Computed properties of Ga7AlN3As5 (Cm)

This crystal was built from Ga7AlP3As5 (Cm; itself made from GaAs by substitution) by replacing P by N.

How was it computed?
VASP relaxed the cell in PBEsol, with PBE PAW potentials (N, Al, Ga_d, As), a 520 eV cutoff, Gaussian smearing of 0.1 eV. A copy was also relaxed with the machine-learned potential MACE-MPA-0.

Computing times, on virtual CPUs of a shared server
Method | k-points | One run
PBEsol (VASP) | 9×9×3 | 4.3 min on 16 CPUs
MACE-MPA-0 | n/a | under 1 s on 1 CPU
One run is the wall time to compute the 16-atom cell from scratch, at fixed geometry with those k-points, plus any analysis of its bands, orbitals and charges, which differs between methods.

The density of states is a broadened average over interpolated bands, and can be 20% or more from the value at the Fermi level itself.

Where are the atoms?
The crystal is monoclinic (Cm). Its primitive cell in extended XYZ format, in Å:
16
Lattice="-5.3598 -3.5368 0.0133 -6.4215 -0.0158 0.0133 2.1728 0.6552 -12.6961" pbc="T T T"
Al -11.44 -3.45 -0.031
N -8.559 -2.581 -5.643
N -3.215 -0.97 -2.793
N -7.468 -2.252 -12.609
Ga -4.398 -1.326 -9.496
Ga -10.36 -3.124 -6.169
Ga -2.338 -0.705 -4.613
Ga -5.081 -1.532 -3.089
Ga -8.763 -2.642 -1.74
Ga -1.152 -0.347 -11.619
Ga -7.668 -2.312 -7.444
As -2.126 -0.641 -9.096
As -6.459 -1.948 -1.203
As 1.056 0.319 -10.905
As -5.341 -1.611 -7.374
As 0.012 0.004 -4.343

What is known of its stability?
At 0 K, MACE-MPA-0 finds no imaginary vibration in a supercell of 64 atoms.

What does the calculation predict?
Method | Formation energy (eV/atom) | Volume per atom (Å³) | Bulk modulus (GPa) | Density of states within 0.4 eV of E_F (states/eV per atom)
PBEsol | −0.207 | 17.95 | n/a | 0.12
MACE-MPA-0 | −0.236 | 18.72 | 70 | n/a

It has no band gap in PBEsol.